Relaxed structures: HgZn3S2Se2

In HgZn3S2Se2, a fraction x of the Zn atoms was replaced by Mg. Every composition used one cell of 16 atoms with 6 of these sites, and the atoms and the lattice relaxed.

HgMg2ZnS2Se2 (Amm2), relaxed in PBEsol (VASP):
{"group": "Amm2", "cell": {"a": 4.077, "b": 8.234, "c": 11.454}, "sites": [["Hg", "2a", 0, 0, 0.5026], ["Mg", "4e", 0.5, 0.2471, 0.2425], ["S", "2b", 0.5, 0, 0.1186], ["S", "2b", 0.5, 0, 0.6342], ["Se", "4d", 0, 0.2351, 0.8761], ["Zn", "2a", 0, 0, 0.0073]]}

HgMg3S2Se2 (Amm2), relaxed in PBEsol (VASP):
{"group": "Amm2", "cell": {"a": 4.155, "b": 8.258, "c": 11.631}, "sites": [["Hg", "2a", 0, 0, 0.5043], ["Mg", "2a", 0, 0, 0.0092], ["Mg", "4e", 0.5, 0.2477, 0.2434], ["S", "2b", 0.5, 0, 0.1249], ["S", "2b", 0.5, 0, 0.6324], ["Se", "4d", 0, 0.2414, 0.8712]]}
